Relaxed structures: Sc5InGaN7

In Sc5InGaN7, every In atom was replaced by Al or Y. Each began in the structure of Sc5InGaN7, and the atoms and the lattice relaxed within its symmetry.

Sc5InGaN7 (R3m), relaxed in r2SCAN (VASP):
{"group": "R3m", "cell": {"a": 3.184, "c": 54.284}, "sites": [["Ga", "3a", 0, 0, 0.144], ["In", "3a", 0, 0, 0.43], ["N", "3a", 0, 0, 0.0713], ["N", "3a", 0, 0, 0.2132], ["N", "3a", 0, 0, 0.3572], ["N", "3a", 0, 0, 0.499], ["N", "3a", 0, 0, 0.6425], ["N", "3a", 0, 0, 0.7892], ["N", "3a", 0, 0, 0.9279], ["Sc", "3a", 0, 0, 0.2851], ["Sc", "3a", 0, 0, 0.5705], ["Sc", "3a", 0, 0, 0.7146], ["Sc", "3a", 0, 0, 0.8557], ["Sc", "3a", 0, 0, 0.9998]]}

Sc5InGaN7 (R3m), relaxed in PBEsol (VASP):
{"group": "R3m", "cell": {"a": 3.165, "c": 53.918}, "sites": [["Ga", "3a", 0, 0, 0.8558], ["In", "3a", 0, 0, 0.5702], ["N", "3a", 0, 0, 0.0721], ["N", "3a", 0, 0, 0.2107], ["N", "3a", 0, 0, 0.3575], ["N", "3a", 0, 0, 0.5007], ["N", "3a", 0, 0, 0.643], ["N", "3a", 0, 0, 0.7866], ["N", "3a", 0, 0, 0.9291], ["Sc", "3a", 0, 0, 0.0003], ["Sc", "3a", 0, 0, 0.144], ["Sc", "3a", 0, 0, 0.2856], ["Sc", "3a", 0, 0, 0.4294], ["Sc", "3a", 0, 0, 0.7149]]}

Sc5AlGaN7 (R3m), relaxed in PBEsol (VASP):
{"group": "R3m", "cell": {"a": 3.106, "c": 52.981}, "sites": [["Al", "3a", 0, 0, 0.4299], ["Ga", "3a", 0, 0, 0.1412], ["N", "3a", 0, 0, 0.0754], ["N", "3a", 0, 0, 0.212], ["N", "3a", 0, 0, 0.3595], ["N", "3a", 0, 0, 0.4966], ["N", "3a", 0, 0, 0.6437], ["N", "3a", 0, 0, 0.7845], ["N", "3a", 0, 0, 0.9279], ["Sc", "3a", 0, 0, 0.0017], ["Sc", "3a", 0, 0, 0.2859], ["Sc", "3a", 0, 0, 0.5701], ["Sc", "3a", 0, 0, 0.7176], ["Sc", "3a", 0, 0, 0.8541]]}

Sc5YGaN7 (R3m), relaxed in PBEsol (VASP):
{"group": "R3m", "cell": {"a": 3.192, "c": 54.095}, "sites": [["Ga", "3a", 0, 0, 0.1448], ["N", "3a", 0, 0, 0.0705], ["N", "3a", 0, 0, 0.2137], ["N", "3a", 0, 0, 0.3563], ["N", "3a", 0, 0, 0.5], ["N", "3a", 0, 0, 0.6421], ["N", "3a", 0, 0, 0.7902], ["N", "3a", 0, 0, 0.9279], ["Sc", "3a", 0, 0, 0.2848], ["Sc", "3a", 0, 0, 0.5706], ["Sc", "3a", 0, 0, 0.7132], ["Sc", "3a", 0, 0, 0.8563], ["Sc", "3a", 0, 0, 0.999], ["Y", "3a", 0, 0, 0.4306]]}
